Crystal record: TaMn3B4O12 (R32)

The starting structure is that of YAl3B4O12 (R32), with Al replaced by Mn, and Y replaced by Ta.

VASP relaxed the atoms and the lattice in PBE+U, with PBE PAW potentials (B, O, Mn_pv, Ta_pv), a 520 eV cutoff, Gaussian smearing of 0.05 eV, U = 3.9 eV on Mn d and 4×4×4 k-points along the computed cell's own vectors. r2SCAN was run once at that geometry, with no U, from the same starting spins. The spins are collinear and spin–orbit coupling is left out, so no moment has an orbital part. An atom's moment is the part within a sphere round it, so the atoms' moments needn't add up to the cell's. In a test, such moments on V to Ni lay typically 0.2 to 0.4 μB from measured ordered moments. In a test, a search of spin orders like the one below ended with antiparallel spins for three in four known antiferromagnets, and with parallel ones for seven in eight ferromagnets.

Computing times, on virtual CPUs of a shared server
Method | k-points | Work | Runs | Total CPU time
PBE+U (VASP) | 4×4×4 | 1 cell of 20 atoms, relaxed | 4 | 52 min
r2SCAN (VASP) | 4×4×4 | 1 cell of 20 atoms, fixed geometry | 1 | 21 min
A total includes any relaxation, mostly from another method's geometry, and further runs for band edges, spin states, other properties or references, whose cells and meshes can differ.

A machine-learned potential finds that the relaxed structure, once disturbed, distorts and gains about 72 meV per atom or more. In a metal, r2SCAN tends to overstate moments. The PBE+U formation energy is against the pure elements, each relaxed by the same method but with no U on Mn. It includes the fitted corrections of Wang et al. (2021) that the Materials Project uses: −0.687 eV for each O and −1.668 eV for each Mn. In a test on known compounds, such values lay typically 0.05 eV per atom from measured enthalpies, and over 0.18 in one case of ten. It doesn't show whether the crystal is stable against other compounds.

The crystal is trigonal, R32 (No. 155, hexagonal axes), with a = 9.553 Å, c = 7.970 Å. These and the sites are of the conventional cell, and the computed one has 20 atoms.

Element | Site | Position | Spin moment in PBE+U (μB) | Spin moment in r2SCAN (μB)
B | 9e | 0, 0.5307, 1/2 | 0.02 | 0.02
B | 3b | 0, 0, 1/2 | 0.03 | 0.03
O | 18f | 0.1770, 0.1832, 0.1563 | 0.00 | 0.01
O | 9e | 0, 0.1430, 1/2 | −0.06 | 0.00
O | 9e | 0, 0.3928, 1/2 | 0.01 | 0.04
Mn | 9d | 0, 0.4612, 0 | 4.44 | 4.30
Ta | 3a | 0, 0, 0 | 0.12 | 0.18

Property | Method and value
Net spin moment of the 20-atom cell | PBE+U gives 14.00 μB, r2SCAN gives 14.00 μB
Formation energy | PBE+U gives −2.478 eV/atom
Volume | PBE+U gives 10.50 Å³ per atom

In PBE+U the state given has parallel spins, and no gap or one of under 0.1 eV. Its spins started with sizes of 5 μB on Mn. The crystal was first relaxed from a start with parallel spins, and one other pattern of signs was then tried at that geometry. The first state is the one given. The other had antiparallel spins that don't cancel, with a net moment of 4.45 μB for this cell, and lay 56 meV per atom of Mn above it. An order that wasn't tried may lie lower. The relaxation kept the symmetry of the atoms and their starting spins. Any distortions of under 0.02 Å were then averaged out.